Relaxed structures: La

Biaxial strain was applied to pure La in the (0001) plane. Positive strain is tensile. The atoms and the rest of the lattice relaxed, so that the only stress is the imposed one.

La (P63/mmc), relaxed in revPBE+D3(BJ) (CP2K):
{"group": "P6_3/mmc", "cell": {"a": 3.723, "c": 6.09}, "sites": [["La", "2c", "1/3", "2/3", 0.25]]}

La (P63/mmc), -1.6% biaxial strain in the (0001) plane, relaxed in PBEsol (VASP):
{"group": "P6_3/mmc", "cell": {"a": 3.608, "c": 5.993}, "sites": [["La", "2c", "1/3", "2/3", 0.25]]}

La (P63/mmc), -1.6% biaxial strain in the (0001) plane, relaxed in LDA (our DFT code):
{"group": "P6_3/mmc", "cell": {"a": 3.525, "c": 5.916}, "sites": [["La", "2c", "1/3", "2/3", 0.25]]}

La (P63/mmc), -1.6% biaxial strain in the (0001) plane, relaxed in r2SCAN (our DFT code):
{"group": "P6_3/mmc", "cell": {"a": 3.759, "c": 6.067}, "sites": [["La", "2c", "1/3", "2/3", 0.25]]}

La (P63/mmc), -1.6% biaxial strain in the (0001) plane, relaxed in revPBE+D3(BJ) (CP2K):
{"group": "P6_3/mmc", "cell": {"a": 3.663, "c": 6.143}, "sites": [["La", "2c", "1/3", "2/3", 0.25]]}

La (P63/mmc), -0.8% biaxial strain in the (0001) plane, relaxed in PBEsol (VASP):
{"group": "P6_3/mmc", "cell": {"a": 3.637, "c": 5.964}, "sites": [["La", "2c", "1/3", "2/3", 0.25]]}

La (P63/mmc), -0.8% biaxial strain in the (0001) plane, relaxed in LDA (our DFT code):
{"group": "P6_3/mmc", "cell": {"a": 3.554, "c": 5.888}, "sites": [["La", "2c", "1/3", "2/3", 0.25]]}

La (P63/mmc), -0.8% biaxial strain in the (0001) plane, relaxed in revPBE+D3(BJ) (CP2K):
{"group": "P6_3/mmc", "cell": {"a": 3.693, "c": 6.117}, "sites": [["La", "2c", "1/3", "2/3", 0.25]]}

La (P63/mmc), +0.8% biaxial strain in the (0001) plane, relaxed in PBEsol (VASP):
{"group": "P6_3/mmc", "cell": {"a": 3.696, "c": 5.9}, "sites": [["La", "2c", "1/3", "2/3", 0.25]]}

La (P63/mmc), +0.8% biaxial strain in the (0001) plane, relaxed in LDA (our DFT code):
{"group": "P6_3/mmc", "cell": {"a": 3.611, "c": 5.826}, "sites": [["La", "2c", "1/3", "2/3", 0.25]]}

La (P63/mmc), +0.8% biaxial strain in the (0001) plane, relaxed in revPBE+D3(BJ) (CP2K):
{"group": "P6_3/mmc", "cell": {"a": 3.752, "c": 6.058}, "sites": [["La", "2c", "1/3", "2/3", 0.25]]}

La (P63/mmc), +1.6% biaxial strain in the (0001) plane, relaxed in PBEsol (VASP):
{"group": "P6_3/mmc", "cell": {"a": 3.725, "c": 5.868}, "sites": [["La", "2c", "1/3", "2/3", 0.25]]}

La (P63/mmc), +1.6% biaxial strain in the (0001) plane, relaxed in LDA (our DFT code):
{"group": "P6_3/mmc", "cell": {"a": 3.64, "c": 5.793}, "sites": [["La", "2c", "1/3", "2/3", 0.25]]}

La (P63/mmc), +1.6% biaxial strain in the (0001) plane, relaxed in revPBE+D3(BJ) (CP2K):
{"group": "P6_3/mmc", "cell": {"a": 3.782, "c": 6.022}, "sites": [["La", "2c", "1/3", "2/3", 0.25]]}

La (P63/mmc), +1.6% biaxial strain in the (0001) plane, other dimensions held, relaxed in PBEsol (VASP):
{"group": "P6_3/mmc", "cell": {"a": 3.725, "c": 5.933}, "sites": [["La", "2c", "1/3", "2/3", 0.25]]}

La (P63/mmc), +1.6% biaxial strain in the (0001) plane, other dimensions held, relaxed in LDA (our DFT code):
{"group": "P6_3/mmc", "cell": {"a": 3.64, "c": 5.86}, "sites": [["La", "2c", "1/3", "2/3", 0.25]]}

La (P63/mmc), +1.6% biaxial strain in the (0001) plane, other dimensions held, relaxed in revPBE+D3(BJ) (CP2K):
{"group": "P6_3/mmc", "cell": {"a": 3.782, "c": 6.09}, "sites": [["La", "2c", "1/3", "2/3", 0.25]]}
